Trigonal Hf2Ti3ZrN6 from first principles

This crystal was modelled from Hf2Ti3NbN6 (P-3m1; itself made from TiN by substitution) by replacing Nb by Zr.

r2SCAN: meta-GGA DFT (our DFT code), gave the structure
PBEsol: plane-wave DFT (our DFT code), relaxed for itself

Computing times, on virtual CPUs of a shared Intel Xeon server
Method | k-points | One run
r2SCAN (our DFT code) | 11×11×2 | 69 s on 1 CPU
r2SCAN (VASP) | 11×11×2 | not given
PBEsol (our DFT code) | 11×11×2 | 28 s on 1 CPU
r2SCAN+rVV10 (our DFT code) | 11×11×2 | 46 s on 1 CPU
HSE06 (our DFT code) | 10×10×2 | 2.3 min on 4 CPUs
PBEsol+DMFT (w2dynamics) | 12×12×2 | not given
One run is the wall time to compute the 12-atom cell from scratch, at fixed geometry with those k-points, plus any analysis of its bands, orbitals and charges, which differs between methods. DMFT's k-points and times are for primitive cells, which can have fewer atoms, and one run covers its bands and all the iterations of its loop.

The resistivity is only the part that phonons cause in a perfect, ordered crystal, by the Boltzmann equation with harmonic phonons and no thermal expansion. In tests, half of 74 compounds measured 1.1 to 2 times r2SCAN's value, or 1.2 to 2.1 times PBEsol's, in part from their defects. A quarter measured more, carbides often several times as much, and a few about a third less than was computed. Spin-orbit coupling is left out, and can matter with Hf: in tests with Ta, W, Re, Ir and Pt, leaving it out put the resistivity 4 to 36% low. The mean over directions is the inverse of the mean conductivity, and is near a polycrystal's value.

data_Hf2Ti3ZrN6
_symmetry_space_group_name_H-M 'P-3m1'
_symmetry_Int_Tables_number 164
_cell_length_a 3.123
_cell_length_b 3.123
_cell_length_c 15.157
_cell_angle_alpha 90
_cell_angle_beta 90
_cell_angle_gamma 120
loop_
_atom_site_label
_atom_site_fract_x
_atom_site_fract_y
_atom_site_fract_z
N1 0.6667 0.3333 0.0804
N2 0 0 0.2514
N3 0.3333 0.6667 0.41
Ti1 0 0 0
Ti2 0.6667 0.3333 0.3333
Zr1 0 0 0.5
Hf1 0.3333 0.6667 0.1656

Property | Method and value
Formation energy (eV/atom) | r2SCAN gives −1.894, PBEsol gives −1.876
Volume per atom (Å³) | r2SCAN gives 10.67, PBEsol gives 10.45
Resistivity from phonons at 300 K (mean over directions), in μΩ cm | PBEsol gives 18.0
Bulk modulus (GPa) | PBEsol gives 278

It has no band gap in r2SCAN, and the states at the Fermi level are mainly Ti d. It has none in HSE06 either. Dynamical mean-field theory (PBEsol+DMFT in w2dynamics; U = 4.6 eV and J = 0.57 eV on Ti d; a static U of 6 eV on N p) describes the paramagnet at 600 K. Such results depend on U and J, and some true Mott insulators stay metals. The paramagnet is a Fermi liquid. It has a mass enhancement of 1.2 and no large unscreened d moment.

At 0 K, PBEsol finds no imaginary vibration in a supercell of 600 atoms.